Relaxed structures: LaCN2F

In LaCN2F, a fraction x of the F atoms was replaced by Cl. Every composition used one cell of 10 atoms with 2 of these sites, and the atoms and the lattice relaxed.

LaCN2F (P21/m), relaxed in r2SCAN (VASP):
{"group": "P2_1/m", "cell": {"a": 5.396, "b": 3.978, "c": 6.47, "beta": 104.7}, "sites": [["C", "2e", 0.3382, 0.75, 0.8175], ["F", "2e", 0.16, 0.25, 0.5262], ["La", "2e", 0.1843, 0.75, 0.2977], ["N", "2e", 0.1526, 0.75, 0.8954], ["N", "2e", 0.4867, 0.25, 0.2722]]}

LaCN2F (P21/m), relaxed in PBEsol (Quantum ESPRESSO):
{"group": "P2_1/m", "cell": {"a": 5.37, "b": 3.947, "c": 6.416, "beta": 105.02}, "sites": [["C", "2e", 0.3382, 0.75, 0.8175], ["F", "2e", 0.1613, 0.25, 0.5281], ["La", "2e", 0.1838, 0.75, 0.2982], ["N", "2e", 0.1508, 0.75, 0.8956], ["N", "2e", 0.485, 0.25, 0.2726]]}

LaCN2F (P21/m), relaxed in optPBE-vdW (VASP):
{"group": "P2_1/m", "cell": {"a": 5.427, "b": 4.0, "c": 6.523, "beta": 104.71}, "sites": [["C", "2e", 0.3393, 0.75, 0.8196], ["F", "2e", 0.1624, 0.25, 0.5275], ["La", "2e", 0.184, 0.75, 0.2964], ["N", "2e", 0.1522, 0.75, 0.8956], ["N", "2e", 0.4846, 0.25, 0.2688]]}

LaCN2F (P21/m), relaxed in AM05 (SIESTA):
{"group": "P2_1/m", "cell": {"a": 5.37, "b": 3.965, "c": 6.445, "beta": 105.23}, "sites": [["C", "2e", 0.3382, 0.75, 0.8173], ["F", "2e", 0.1618, 0.25, 0.5279], ["La", "2e", 0.1838, 0.75, 0.2988], ["N", "2e", 0.1488, 0.75, 0.8964], ["N", "2e", 0.484, 0.25, 0.275]]}

La2C2N4ClF (Pm), relaxed in PBEsol (Quantum ESPRESSO):
{"group": "Pm", "cell": {"a": 5.391, "b": 3.858, "c": 7.194, "beta": 95.62}, "sites": [["C", "1a", 0.651, 0, 0.1467], ["C", "1b", 0.3749, 0.5, 0.8569], ["Cl", "1b", 0.7177, 0.5, 0.4607], ["F", "1a", 0.1631, 0, 0.5035], ["La", "1a", 0.878, 0, 0.7615], ["La", "1b", 0.1648, 0.5, 0.261], ["N", "1a", 0.4292, 0, 0.1686], ["N", "1a", 0.8765, 0, 0.1231], ["N", "1b", 0.1483, 0.5, 0.8793], ["N", "1b", 0.5965, 0.5, 0.8387]]}

La2C2N4ClF (Pm), relaxed in optPBE-vdW (VASP):
{"group": "Pm", "cell": {"a": 5.444, "b": 3.906, "c": 7.348, "beta": 95.93}, "sites": [["C", "1a", 0.6514, 0, 0.147], ["C", "1b", 0.3717, 0.5, 0.8543], ["Cl", "1b", 0.7189, 0.5, 0.4621], ["F", "1a", 0.1697, 0, 0.5057], ["La", "1a", 0.876, 0, 0.7627], ["La", "1b", 0.1672, 0.5, 0.2617], ["N", "1a", 0.4315, 0, 0.1685], ["N", "1a", 0.875, 0, 0.1235], ["N", "1b", 0.1473, 0.5, 0.8778], ["N", "1b", 0.5913, 0.5, 0.8368]]}

La2C2N4ClF (Pm), relaxed in AM05 (SIESTA):
{"group": "Pm", "cell": {"a": 5.419, "b": 3.881, "c": 7.211, "beta": 95.52}, "sites": [["C", "1a", 0.6504, 0, 0.1479], ["C", "1b", 0.3758, 0.5, 0.8561], ["Cl", "1b", 0.718, 0.5, 0.4613], ["F", "1a", 0.1617, 0, 0.5023], ["La", "1a", 0.8798, 0, 0.7613], ["La", "1b", 0.1633, 0.5, 0.261], ["N", "1a", 0.4263, 0, 0.1691], ["N", "1a", 0.8779, 0, 0.1228], ["N", "1b", 0.147, 0.5, 0.8791], ["N", "1b", 0.5998, 0.5, 0.8392]]}

LaCN2Cl (P21/m), relaxed in r2SCAN (VASP):
{"group": "P2_1/m", "cell": {"a": 5.34, "b": 4.027, "c": 7.578, "beta": 100.52}, "sites": [["C", "2e", 0.3462, 0.75, 0.8586], ["Cl", "2e", 0.2554, 0.25, 0.5432], ["La", "2e", 0.1788, 0.75, 0.2361], ["N", "2e", 0.1217, 0.75, 0.881], ["N", "2e", 0.4323, 0.25, 0.1592]]}

LaCN2Cl (P21/m), relaxed in optPBE-vdW (VASP):
{"group": "P2_1/m", "cell": {"a": 5.381, "b": 4.04, "c": 7.634, "beta": 100.54}, "sites": [["C", "2e", 0.3469, 0.75, 0.8585], ["Cl", "2e", 0.2551, 0.25, 0.5424], ["La", "2e", 0.1769, 0.75, 0.2362], ["N", "2e", 0.1229, 0.75, 0.8813], ["N", "2e", 0.4323, 0.25, 0.1599]]}

LaCN2Cl (P21/m), relaxed in AM05 (SIESTA):
{"group": "P2_1/m", "cell": {"a": 5.336, "b": 4.012, "c": 7.498, "beta": 100.77}, "sites": [["C", "2e", 0.3471, 0.75, 0.8574], ["Cl", "2e", 0.2556, 0.25, 0.5436], ["La", "2e", 0.1762, 0.75, 0.2372], ["N", "2e", 0.1188, 0.75, 0.8811], ["N", "2e", 0.427, 0.25, 0.1602]]}
